Relaxed structures: K

The outermost plane of K on both faces of a (001) film of K was replaced by Li, Cs or Pb. The film has 3 atoms in its cell. They relaxed, at the in-plane lattice that an earlier step gave it.

A (001) film of K, about 8 Å thick, relaxed in PBEsol (Quantum ESPRESSO):
3
Lattice="5.1717 0 0 0 5.1717 0 0 0 18.2132" pbc="T T F"
K 2.586 2.586 6.432
K 0 0 9.107
K 2.586 2.586 11.782

A (001) film of K, about 8 Å thick, with Li for the outermost K, relaxed in PBEsol (Quantum ESPRESSO):
3
Lattice="5.1717 0 0 0 5.1717 0 0 0 18.3485" pbc="T T F"
Li 2.586 2.586 7.717
K 0 0 9.174
Li 2.586 2.586 10.631

A (001) film of K, about 8 Å thick, with Cs for the outermost K, relaxed in PBEsol (Quantum ESPRESSO):
3
Lattice="5.1717 0 0 0 5.1717 0 0 0 18.3485" pbc="T T F"
Cs 2.586 2.586 5.838
K 0 0 9.174
Cs 2.586 2.586 12.51

A (001) film of K, about 8 Å thick, with Pb for the outermost K, relaxed in PBEsol (Quantum ESPRESSO):
3
Lattice="5.1717 0 0 0 5.1717 0 0 0 18.3485" pbc="T T F"
Pb 2.586 2.586 7.758
K 0 0 9.174
Pb 2.586 2.586 10.59
